Crystal record: PdAu2InSn (P3m1)

This crystal was derived from CoAu2InSb (P3m1; itself made from Au3In2 by substitution) by replacing Sb by Sn, then replacing Co by Pd.

PBE: plane-wave DFT (VASP), gave the structure
PET-OMat-S: machine-learned potential, relaxed for itself

Computing times, on virtual CPUs of a shared server
Method | k-points | One run
PBE (VASP) | 9×9×6 | 74 s on 1 CPU
MS2 (VASP) | 9×9×6 | 6.1 min on 2 CPUs
PET-OMat-S | n/a | under 1 s on 1 CPU
One run is the wall time to compute the 5-atom cell from scratch, at fixed geometry with those k-points, plus any analysis of its bands, orbitals and charges, which differs between methods.

A machine-learned potential finds that this structure, once disturbed, distorts and gains at least 40 meV per atom. The density of states is a broadened average over interpolated bands, and can be 20% or more from the value at the Fermi level itself.

The crystal is trigonal (P3m1). Its primitive cell in JSON:
{"lattice_angstrom": [[4.6347, 0.0, 0.0], [-2.3173, 4.0137, 0.0], [0.0, 0.0, 5.8106]], "species": ["Pd", "In", "Sn", "Au", "Au"], "fractional": [[0.3333, 0.6667, 0.9986], [0.6667, 0.3333, 0.6982], [0.0, 0.0, 0.3022], [0.0, 0.0, 0.7991], [0.6667, 0.3333, 0.2019]]}

Property | PBE | PET-OMat-S
Formation energy (eV/atom) | −0.216 | −0.219
Volume per atom (Å³) | 21.62 | 21.65
Density of states at E_F (states/eV per atom) | 0.32 | n/a

It has no band gap in PBE.

At 0 K, PET-OMat-S finds it unstable against strain.